Relaxed structures from a DFT study of Pt on Al's site in Al2O3 (R-3c)

They can include metastable forms, forms that only their symmetry keeps from distorting, and reference structures, such as a clean host or a free molecule. Many lattices were held, and may come from another functional.

A supercell with the defect (31 Al, 48 O and 1 Pt atoms, charge +1), relaxed in r2SCAN:
80
Lattice="-4.7539 -8.2341 0 -9.5079 0 0 -4.7539 -2.7447 -8.6536" pbc="T T T"
Al -14.262 -8.234 -8.42
Al -9.527 -8.2 -8.435
Al -11.846 -4.118 -8.436
Al -7.151 -4.15 -8.435
O -13.359 -9.606 -7.575
O -8.541 -9.514 -7.595
O -11.158 -8.356 -7.566
O -15.901 -8.328 -7.576
O -13.526 -6.765 -7.576
O -8.78 -6.741 -7.578
O -10.957 -5.494 -7.578
O -6.199 -5.484 -7.567
O -13.477 -4.315 -7.594
O -8.786 -4.231 -7.577
O -11.167 -2.624 -7.567
O -6.506 -2.638 -7.595
Al -11.871 -6.86 -6.734
Al -7.14 -6.85 -6.734
Al -9.513 -2.758 -6.734
Pt -4.754 -2.745 -6.656
Al -16.581 -9.559 -6.261
Al -11.955 -9.579 -6.261
Al -14.25 -5.563 -6.261
Al -9.508 -5.489 -6.254
O -14.974 -9.716 -5.404
O -10.3 -9.683 -5.353
O -12.625 -8.111 -5.404
O -7.861 -8.124 -5.408
O -15.188 -6.877 -5.404
O -10.429 -6.858 -5.409
O -12.612 -5.601 -5.408
O -7.861 -5.604 -5.41
O -5.48 -4.078 -5.353
O -10.234 -4.008 -5.41
O -12.744 -2.706 -5.352
O -8.051 -2.746 -5.408
Al -14.262 -8.234 -4.549
Al -9.491 -8.191 -4.546
Al -11.856 -4.154 -4.546
Al -7.177 -4.124 -4.546
Al -11.889 -6.87 -4.085
Al -7.122 -6.861 -4.085
Al -9.513 -2.737 -4.085
Al -4.754 -2.744 -3.97
O -10.961 -8.237 -3.247
O -6.208 -8.232 -3.24
O -13.533 -6.975 -3.239
O -8.774 -6.967 -3.246
O -11.156 -5.384 -3.246
O -6.402 -5.373 -3.247
O -8.594 -4.114 -3.246
O -3.827 -4.123 -3.235
O -11.16 -2.856 -3.247
O -6.411 -2.858 -3.235
O -8.783 -1.259 -3.24
O -4.023 -1.252 -3.235
Al -9.508 -5.489 -2.407
Al -4.752 -5.5 -2.404
Al -7.141 -1.368 -2.404
Al -2.368 -1.366 -2.404
Al -14.262 -8.234 -1.913
Al -9.507 -8.232 -1.917
Al -11.884 -4.119 -1.916
Al -7.133 -4.117 -1.917
O -12.613 -8.347 -1.071
O -7.863 -8.348 -1.089
O -10.233 -6.75 -1.088
O -5.482 -6.752 -1.072
O -12.805 -5.486 -1.089
O -8.055 -5.487 -1.087
O -10.237 -4.233 -1.087
O -5.483 -4.227 -1.085
O -7.857 -2.636 -1.089
O -3.107 -2.637 -1.085
O -10.428 -1.372 -1.071
O -5.671 -1.373 -1.085
Al -11.873 -6.855 -0.267
Al -7.143 -6.854 -0.267
Al -9.509 -2.759 -0.267
Al -4.754 -2.745 -0.238

A supercell with the defect (63 Al, 96 O and 1 Pt atoms, charge +1), relaxed in r2SCAN:
160
Lattice="9.5079 -5.4894 -4.3268 0 10.9788 -4.3268 9.5079 5.4894 4.3268" pbc="T T T"
Pt 9.508 5.489 -6.656
Al 9.519 2.67 -6.264
Al 7.061 6.889 -6.263
Al 11.944 6.909 -6.263
O 8.583 1.357 -5.408
O 11.157 2.636 -5.408
O 8.782 4.156 -5.351
O 6.212 5.488 -5.408
O 11.025 5.527 -5.351
O 4.028 6.749 -5.41
O 8.716 6.784 -5.351
O 13.549 6.754 -5.408
O 11.155 8.344 -5.408
O 6.392 8.357 -5.408
Al 9.51 0.002 -4.563
Al 4.754 8.231 -4.563
Al 14.259 8.235 -4.563
Al 7.084 4.108 -4.54
Al 11.916 4.08 -4.54
Al 9.524 8.28 -4.54
Al 9.486 -2.708 -4.113
Al 7.128 1.367 -4.086
Al 11.884 1.362 -4.087
Al 4.745 5.495 -4.087
Al 14.268 5.49 -4.086
Al 2.419 9.607 -4.113
Al 7.128 9.612 -4.086
Al 11.894 9.611 -4.087
Al 16.618 9.569 -4.113
Al 9.508 5.489 -3.963
O 10.475 -4.024 -3.269
O 0.786 9.408 -3.269
O 17.263 11.084 -3.269
O 7.855 -2.866 -3.239
O 10.233 -1.252 -3.249
O 8.051 0 -3.245
O 12.806 0.001 -3.247
O 5.482 1.263 -3.247
O 10.235 1.265 -3.246
O 12.612 2.849 -3.243
O 3.107 2.856 -3.246
O 7.858 2.859 -3.249
O 5.669 4.121 -3.243
O 10.435 4.11 -3.229
O 15.181 4.116 -3.247
O 3.106 5.377 -3.247
O 7.85 5.376 -3.229
O 12.611 5.376 -3.248
O 5.486 6.972 -3.246
O 10.239 6.981 -3.229
O 14.99 6.973 -3.245
O 3.307 8.232 -3.249
O 8.055 8.233 -3.248
O 12.803 8.231 -3.246
O 17.57 8.235 -3.239
O 5.482 9.495 -3.245
O 10.242 9.498 -3.243
O 14.983 9.488 -3.249
O 3.099 11.098 -3.239
O 7.86 11.089 -3.247
O 12.612 11.09 -3.247
Al 7.13 -1.363 -2.404
Al 11.881 -1.357 -2.408
Al 4.752 2.745 -2.405
Al 9.504 2.735 -2.392
Al 14.263 2.743 -2.405
Al 2.392 6.857 -2.408
Al 7.124 6.87 -2.392
Al 11.895 6.863 -2.392
Al 16.631 6.857 -2.404
Al 4.762 10.975 -2.404
Al 9.509 10.981 -2.405
Al 14.251 10.968 -2.408
Al 4.759 0 -1.93
Al 9.506 0.003 -1.923
Al 14.258 0 -1.928
Al 2.379 4.121 -1.928
Al 7.128 4.117 -1.904
Al 11.886 4.115 -1.904
Al 16.636 4.121 -1.93
Al 4.758 8.234 -1.923
Al 9.509 8.236 -1.904
Al 14.26 8.231 -1.923
Al 7.129 12.347 -1.93
Al 11.887 12.347 -1.928
O 3.838 -1.371 -1.083
O 8.587 -1.369 -1.081
O 13.338 -1.374 -1.083
O 1.648 -0.111 -1.07
O 6.404 -0.109 -1.084
O 11.155 -0.112 -1.084
O 15.904 -0.115 -1.091
O 4.033 1.484 -1.086
O 8.778 1.485 -1.083
O 13.532 1.484 -1.085
O 18.287 1.482 -1.07
O 6.212 2.744 -1.082
O 10.962 2.743 -1.077
O 1.456 2.752 -1.091
O 15.714 2.751 -1.086
O 4.028 4.007 -1.085
O 8.78 4.007 -1.079
O 13.533 4.007 -1.082
O 18.284 4.009 -1.083
O 1.649 5.604 -1.083
O 6.402 5.603 -1.077
O 11.155 5.6 -1.079
O 15.908 5.601 -1.084
O 3.833 6.863 -1.084
O 8.588 6.86 -1.079
O 13.341 6.86 -1.083
O 6.404 8.123 -1.083
O 11.159 8.122 -1.077
O 15.908 8.121 -1.081
O 4.029 9.716 -1.081
O 8.778 9.716 -1.082
O 13.535 9.717 -1.084
O 6.211 10.977 -1.084
O 10.964 10.977 -1.085
O 8.776 12.234 -1.086
O 6.401 13.83 -1.083
O 11.163 13.831 -1.091
O 8.588 15.096 -1.07
Al 2.393 1.382 -0.27
Al 16.622 1.382 -0.271
Al 9.508 13.704 -0.271
Al 7.132 1.371 -0.241
Al 11.884 1.372 -0.242
Al 4.754 5.491 -0.242
Al 9.508 5.489 -0.231
Al 14.262 5.491 -0.241
Al 7.129 9.606 -0.241
Al 11.886 9.606 -0.242
Al 9.508 2.744 0.245
Al 4.765 2.75 0.236
Al 14.252 2.751 0.236
Al 7.13 6.862 0.245
Al 11.885 6.863 0.245
Al 9.507 10.967 0.236
O 5.675 1.371 1.079
O 10.428 1.371 1.08
O 15.164 1.375 1.078
O 3.117 2.648 1.078
O 7.859 2.634 1.083
O 12.611 2.633 1.079
O 5.483 4.23 1.078
O 10.233 4.228 1.087
O 14.991 4.229 1.079
O 8.053 5.491 1.087
O 12.805 5.489 1.083
O 10.237 6.748 1.087
O 5.481 6.752 1.081
O 7.86 8.345 1.083
O 10.429 9.605 1.078
O 7.858 10.868 1.079
O 10.243 12.445 1.078
Al 7.129 4.12 1.913
Al 11.883 4.114 1.913
Al 9.511 8.234 1.913
Al 9.508 5.489 2.409

A supercell with the defect (31 Al, 48 O and 1 Pt atoms, charge +1), relaxed in HSE06:
80
Lattice="-4.7509 -8.2288 0 -9.5018 0 0 -4.7509 -2.7429 -8.6486" pbc="T T T"
Al -14.253 -8.229 -8.414
Al -9.52 -8.197 -8.428
Al -11.841 -4.115 -8.428
Al -7.145 -4.145 -8.428
O -13.348 -9.601 -7.571
O -8.544 -9.521 -7.588
O -11.152 -8.351 -7.563
O -15.893 -8.325 -7.571
O -13.517 -6.758 -7.572
O -8.775 -6.737 -7.573
O -10.951 -5.489 -7.573
O -6.195 -5.482 -7.563
O -13.475 -4.298 -7.587
O -8.78 -4.229 -7.572
O -11.159 -2.622 -7.563
O -6.486 -2.637 -7.589
Al -11.863 -6.855 -6.731
Al -7.136 -6.847 -6.731
Al -9.507 -2.756 -6.731
Pt -4.751 -2.744 -6.645
Al -16.57 -9.553 -6.257
Al -11.947 -9.573 -6.257
Al -14.241 -5.56 -6.257
Al -9.502 -5.486 -6.249
O -14.964 -9.71 -5.401
O -10.287 -9.683 -5.359
O -12.616 -8.106 -5.401
O -7.856 -8.119 -5.405
O -15.179 -6.873 -5.401
O -10.423 -6.855 -5.406
O -12.605 -5.597 -5.405
O -7.856 -5.6 -5.406
O -5.475 -4.068 -5.358
O -10.228 -4.005 -5.407
O -12.744 -2.708 -5.358
O -8.045 -2.744 -5.405
Al -14.253 -8.229 -4.547
Al -9.485 -8.187 -4.545
Al -11.85 -4.15 -4.545
Al -7.171 -4.121 -4.545
Al -11.881 -6.865 -4.082
Al -7.118 -6.856 -4.082
Al -9.507 -2.736 -4.082
Al -4.751 -2.743 -3.96
O -10.953 -8.233 -3.246
O -6.205 -8.227 -3.239
O -13.524 -6.97 -3.238
O -8.768 -6.964 -3.244
O -11.15 -5.38 -3.244
O -6.398 -5.368 -3.246
O -8.588 -4.111 -3.244
O -3.825 -4.121 -3.233
O -11.154 -2.855 -3.246
O -6.407 -2.856 -3.233
O -8.777 -1.258 -3.239
O -4.02 -1.251 -3.233
Al -9.502 -5.486 -2.407
Al -4.75 -5.497 -2.403
Al -7.137 -1.367 -2.403
Al -2.366 -1.365 -2.403
Al -14.253 -8.229 -1.912
Al -9.501 -8.226 -1.913
Al -11.876 -4.117 -1.913
Al -7.13 -4.114 -1.913
O -12.605 -8.342 -1.072
O -7.857 -8.343 -1.086
O -10.227 -6.746 -1.086
O -5.479 -6.747 -1.073
O -12.798 -5.483 -1.086
O -8.05 -5.484 -1.086
O -10.23 -4.231 -1.086
O -5.479 -4.224 -1.084
O -7.852 -2.633 -1.087
O -3.105 -2.635 -1.084
O -10.422 -1.372 -1.073
O -5.668 -1.372 -1.084
Al -11.866 -6.852 -0.266
Al -7.137 -6.851 -0.267
Al -9.503 -2.756 -0.266
Al -4.751 -2.743 -0.238

A supercell with the defect (31 Al, 48 O and 1 Pt atoms, charge +1), relaxed in PBEsol:
80
Lattice="-4.7727 -8.2666 0 -9.5455 0 0 -4.7727 -2.7555 -8.6721" pbc="T T T"
Al -14.319 -8.267 -8.436
Al -9.564 -8.235 -8.448
Al -7.178 -4.165 -8.448
Al -11.895 -4.133 -8.449
O -13.407 -9.645 -7.593
O -8.579 -9.561 -7.606
O -15.968 -8.364 -7.594
O -11.204 -8.39 -7.583
O -13.58 -6.787 -7.594
O -8.816 -6.767 -7.593
O -11 -5.515 -7.594
O -6.222 -5.507 -7.584
O -13.536 -4.325 -7.605
O -8.821 -4.249 -7.593
O -11.212 -2.632 -7.584
O -6.522 -2.647 -7.606
Al -11.918 -6.887 -6.751
Al -7.168 -6.878 -6.751
Al -9.551 -2.768 -6.751
Pt -4.772 -2.756 -6.666
Al -16.649 -9.598 -6.272
Al -11.999 -9.619 -6.272
Al -14.307 -5.582 -6.272
Al -9.546 -5.511 -6.264
O -15.032 -9.756 -5.417
O -10.337 -9.727 -5.367
O -7.89 -8.154 -5.42
O -12.674 -8.142 -5.417
O -15.25 -6.904 -5.417
O -10.472 -6.886 -5.421
O -12.661 -5.626 -5.419
O -7.891 -5.628 -5.421
O -5.499 -4.089 -5.367
O -10.274 -4.022 -5.422
O -8.085 -2.756 -5.419
O -12.801 -2.718 -5.366
Al -14.318 -8.267 -4.563
Al -9.527 -8.225 -4.56
Al -11.904 -4.171 -4.559
Al -7.205 -4.139 -4.56
Al -11.936 -6.898 -4.091
Al -7.15 -6.887 -4.091
Al -9.551 -2.748 -4.091
Al -4.772 -2.755 -3.976
O -11.002 -8.272 -3.257
O -8.809 -6.997 -3.252
O -11.202 -5.405 -3.252
O -6.428 -5.39 -3.257
O -8.627 -4.13 -3.252
O -11.207 -2.869 -3.256
O -6.231 -8.264 -3.247
O -13.587 -7.004 -3.246
O -3.84 -4.141 -3.242
O -6.439 -2.871 -3.242
O -8.819 -1.262 -3.247
O -4.039 -1.254 -3.242
Al -9.546 -5.511 -2.416
Al -4.772 -5.522 -2.411
Al -7.169 -1.373 -2.412
Al -2.377 -1.372 -2.411
Al -14.318 -8.267 -1.914
Al -9.543 -8.265 -1.917
Al -11.932 -4.137 -1.917
Al -7.162 -4.132 -1.917
O -12.662 -8.382 -1.074
O -7.891 -8.383 -1.089
O -10.272 -6.776 -1.09
O -5.503 -6.777 -1.075
O -12.859 -5.509 -1.088
O -8.088 -5.508 -1.09
O -10.276 -4.252 -1.09
O -5.504 -4.245 -1.088
O -7.888 -2.643 -1.089
O -3.119 -2.646 -1.088
O -10.472 -1.378 -1.074
O -5.696 -1.378 -1.088
Al -11.92 -6.884 -0.27
Al -7.17 -6.881 -0.27
Al -9.548 -2.769 -0.27
Al -4.773 -2.756 -0.242
